Relaxed structures: Hf

In pure Hf, every Hf atom was replaced by Mn or Nb. Each began in the structure of Hf, and the atoms and the lattice relaxed within its symmetry.

Hf (Fm-3m), relaxed in AM05 (Quantum ESPRESSO):
{"group": "Fm-3m", "cell": {"a": 4.421}, "sites": [["Hf", "4a", 0, 0, 0]]}

Hf (Fm-3m), relaxed in rev-vdW-DF2 (CP2K):
{"group": "Fm-3m", "cell": {"a": 4.461}, "sites": [["Hf", "4a", 0, 0, 0]]}

Mn (Fm-3m), relaxed in PBEsol (VASP):
{"group": "Fm-3m", "cell": {"a": 3.46}, "sites": [["Mn", "4a", 0, 0, 0]]}

Mn (Fm-3m), relaxed in AM05 (Quantum ESPRESSO):
{"group": "Fm-3m", "cell": {"a": 3.453}, "sites": [["Mn", "4a", 0, 0, 0]]}

Mn (Fm-3m), relaxed in rev-vdW-DF2 (CP2K):
{"group": "Fm-3m", "cell": {"a": 3.497}, "sites": [["Mn", "4a", 0, 0, 0]]}

Nb (Fm-3m), unstable to distortion according to a learned potential, relaxed in AM05 (Quantum ESPRESSO):
{"group": "Fm-3m", "cell": {"a": 4.163}, "sites": [["Nb", "4a", 0, 0, 0]]}

Nb (Fm-3m), unstable to distortion according to a learned potential, relaxed in rev-vdW-DF2 (CP2K):
{"group": "Fm-3m", "cell": {"a": 4.205}, "sites": [["Nb", "4a", 0, 0, 0]]}
